Relaxed structures: Ga2PAs

The P and As atoms of Ga2PAs were arranged in different patterns on the sites that they share. All patterns used one cell of 16 atoms with 8 of these sites, and the atoms and the lattice relaxed.

Ga2PAs (Ima2), relaxed in LDA:
{"group": "Ima2", "cell": {"a": 7.772, "b": 7.773, "c": 10.99}, "sites": [["As", "4a", 0, 0, 0.8765], ["As", "4b", 0.25, 0.2497, 0.1263], ["Ga", "4b", 0.25, 0.5042, 0.7537], ["Ga", "4b", 0.25, 0.5046, 0.2488], ["Ga", "8c", 0.0044, 0.745, 0.0013], ["P", "4a", 0, 0, 0.3762], ["P", "4b", 0.25, 0.7497, 0.6263]]}

Ga2PAs (F-43m), relaxed in LDA:
{"group": "F-43m", "cell": {"a": 10.992}, "sites": [["As", "16e", 0.1253, 0.1253, 0.1253], ["Ga", "4a", 0, 0, 0], ["Ga", "4b", 0, 0, 0.5], ["Ga", "24g", 0.005, 0.25, 0.75], ["P", "16e", 0.125, 0.125, 0.625]]}
